Relaxed structures: Y2RhPt5

One point defect at a time was put into Y2RhPt5: Pt-on-Y antisite; Pt vacancy (site 1 of 3); Pt vacancy (site 2 of 3). The perfect cell has 32 atoms. Its lattice was held, and the atoms relaxed.

A neutral Pt-on-Y antisite in Y2RhPt5 (Pbam), 32-atom cell, relaxed in r2SCAN:
32
Lattice="-5.79 0 -4.0578 5.79 0 -4.0578 0 -11.5869 0" pbc="T T T"
Rh 0.057 -11.529 -6.175
Pt -0.004 -8.736 -6.137
Pt 0.004 -5.806 -6.094
Rh 2.886 -5.806 -6.087
Pt -2.88 -2.895 -6.08
Pt 0.029 -2.877 -6.091
Pt -2.915 -11.549 -6.039
Pt -2.952 -8.721 -6.031
Pt -4.372 -10.154 -4.058
Pt -1.497 -10.154 -4.058
Y 1.413 -10.152 -4.058
Pt 4.376 -10.149 -4.058
Pt -4.36 -7.314 -4.058
Y -1.459 -7.228 -4.058
Pt 1.433 -7.24 -4.058
Y 4.283 -7.229 -4.058
Y -4.313 -4.37 -4.058
Pt -1.429 -4.356 -4.058
Y 1.476 -4.362 -4.058
Pt 4.343 -4.359 -4.058
Pt -4.333 -1.358 -4.058
Y -1.399 -1.438 -4.058
Pt 1.458 -1.428 -4.058
Y 4.348 -1.435 -4.058
Pt -2.915 -11.549 -2.076
Pt -2.952 -8.721 -2.085
Pt -0.004 -8.736 -1.979
Pt 0.004 -5.806 -2.022
Rh 2.886 -5.806 -2.028
Pt -2.88 -2.895 -2.036
Pt 0.029 -2.877 -2.025
Rh 0.057 -11.529 -1.941

A neutral Pt-on-Y antisite in Y2RhPt5 (Pbam), 32-atom cell, relaxed in PBEsol:
32
Lattice="-5.7441 0 -4.022 5.7441 0 -4.022 0 -11.4943 0" pbc="T T T"
Rh 0.053 -11.439 -6.117
Pt -0.01 -8.664 -6.079
Pt -2.89 -11.459 -5.989
Pt -2.93 -8.65 -5.981
Pt 0.003 -5.759 -6.04
Rh 2.864 -5.76 -6.034
Pt -2.852 -2.871 -6.025
Pt 0.032 -2.854 -6.038
Pt -4.341 -10.076 -4.022
Pt -1.487 -10.068 -4.022
Y 1.399 -10.073 -4.022
Pt 4.334 -10.065 -4.022
Pt -4.33 -7.253 -4.022
Y -1.452 -7.166 -4.022
Pt 1.417 -7.187 -4.022
Y 4.248 -7.167 -4.022
Y -4.275 -4.336 -4.022
Pt -1.414 -4.318 -4.022
Y 1.468 -4.329 -4.022
Pt 4.313 -4.32 -4.022
Pt -4.293 -1.357 -4.022
Y -1.386 -1.426 -4.022
Pt 1.451 -1.419 -4.022
Y 4.319 -1.423 -4.022
Pt -2.89 -11.459 -2.055
Pt -2.93 -8.65 -2.063
Pt -0.01 -8.664 -1.965
Pt 0.003 -5.759 -2.004
Rh 2.864 -5.76 -2.01
Pt -2.852 -2.871 -2.019
Pt 0.032 -2.854 -2.006
Rh 0.053 -11.439 -1.928

A neutral Pt vacancy (site 1 of 3) in Y2RhPt5 (Pbam), 32-atom cell, relaxed in r2SCAN:
{"group": "C2/m", "cell": {"a": 11.58, "b": 8.116, "c": 11.587, "beta": 90.0}, "sites": [["Pt", "2d", 0, 0.5, 0.5], ["Pt", "4i", 0.0012, 0.5, 0.2532], ["Pt", "4i", 0.0073, 0, 0.2495], ["Pt", "4i", 0.2439, 0.5, 0.7456], ["Pt", "4i", 0.2456, 0, 0.7501], ["Pt", "4i", 0.2499, 0.5, 0.999], ["Pt", "8j", 0.1221, 0.2496, 0.8732], ["Pt", "8j", 0.1324, 0.2483, 0.3728], ["Rh", "2a", 0, 0, 0], ["Rh", "2b", 0, 0.5, 0], ["Rh", "4i", 0.2434, 0.5, 0.5045], ["Y", "8j", 0.1182, 0.2376, 0.6177], ["Y", "8j", 0.1255, 0.251, 0.1224]]}

A neutral Pt vacancy (site 1 of 3) in Y2RhPt5 (Pbam), 32-atom cell, relaxed in PBEsol:
{"group": "C2/m", "cell": {"a": 11.488, "b": 8.044, "c": 11.494, "beta": 90.0}, "sites": [["Pt", "2d", 0, 0.5, 0.5], ["Pt", "4i", 0.0005, 0.5, 0.253], ["Pt", "4i", 0.0068, 0, 0.2487], ["Pt", "4i", 0.2446, 0.5, 0.7458], ["Pt", "4i", 0.2462, 0, 0.7501], ["Pt", "4i", 0.25, 0.5, 0.999], ["Pt", "8j", 0.123, 0.2498, 0.8731], ["Pt", "8j", 0.1322, 0.2487, 0.3722], ["Rh", "2a", 0, 0, 0], ["Rh", "2b", 0, 0.5, 0], ["Rh", "4i", 0.2431, 0.5, 0.5046], ["Y", "8j", 0.1182, 0.237, 0.6174], ["Y", "8j", 0.1249, 0.2511, 0.1222]]}

A neutral Pt vacancy (site 2 of 3) in Y2RhPt5 (Pbam), 32-atom cell, relaxed in r2SCAN:
31
Lattice="-5.79 0 -4.0578 5.79 0 -4.0578 0 -11.5869 0" pbc="T T T"
Pt -2.909 -11.572 -6.071
Rh 0.006 -11.568 -6.107
Pt -2.891 -2.918 -6.068
Pt 0.026 -2.908 -6.106
Pt -0.016 -8.667 -6.021
Pt 2.883 -8.662 -6.021
Pt 0.002 -5.817 -6.019
Rh 2.907 -5.812 -6.009
Pt -1.502 -10.158 -4.058
Y 1.412 -10.182 -4.058
Pt 4.382 -10.169 -4.058
Y -4.368 -10.044 -4.058
Y -1.63 -7.219 -4.058
Pt 1.452 -7.228 -4.058
Y 4.465 -7.23 -4.058
Y -4.316 -4.493 -4.058
Pt -1.486 -4.336 -4.058
Y 1.479 -4.335 -4.058
Pt 4.398 -4.35 -4.058
Pt -4.34 -1.436 -4.058
Y -1.413 -1.43 -4.058
Pt 1.452 -1.441 -4.058
Y 4.358 -1.436 -4.058
Pt -0.016 -8.667 -2.095
Pt 2.883 -8.662 -2.095
Pt 0.002 -5.817 -2.097
Rh 2.907 -5.812 -2.107
Pt -2.909 -11.572 -2.044
Rh 0.006 -11.568 -2.009
Pt -2.891 -2.918 -2.048
Pt 0.026 -2.908 -2.009

A neutral Pt vacancy (site 2 of 3) in Y2RhPt5 (Pbam), 32-atom cell, relaxed in PBEsol:
31
Lattice="-5.7441 0 -4.022 5.7441 0 -4.022 0 -11.4943 0" pbc="T T T"
Rh 0.006 -11.477 -6.054
Pt 0.032 -2.883 -6.053
Pt -2.885 -11.481 -6.017
Pt -0.024 -8.601 -5.964
Pt 2.855 -8.595 -5.963
Pt -0.002 -5.768 -5.961
Rh 2.886 -5.762 -5.953
Pt -2.862 -2.894 -6.013
Pt -1.493 -10.074 -4.022
Y 1.399 -10.102 -4.022
Pt 4.339 -10.083 -4.022
Y -4.338 -9.958 -4.022
Y -1.63 -7.16 -4.022
Pt 1.433 -7.174 -4.022
Y 4.432 -7.171 -4.022
Y -4.279 -4.465 -4.022
Pt -1.465 -4.297 -4.022
Y 1.471 -4.302 -4.022
Pt 4.363 -4.312 -4.022
Pt -4.299 -1.427 -4.022
Y -1.397 -1.417 -4.022
Pt 1.448 -1.432 -4.022
Y 4.328 -1.423 -4.022
Pt -0.024 -8.601 -2.08
Pt 2.855 -8.595 -2.081
Pt -0.002 -5.768 -2.083
Rh 2.886 -5.762 -2.091
Pt -2.885 -11.481 -2.027
Rh 0.006 -11.477 -1.99
Pt -2.862 -2.894 -2.031
Pt 0.032 -2.883 -1.991
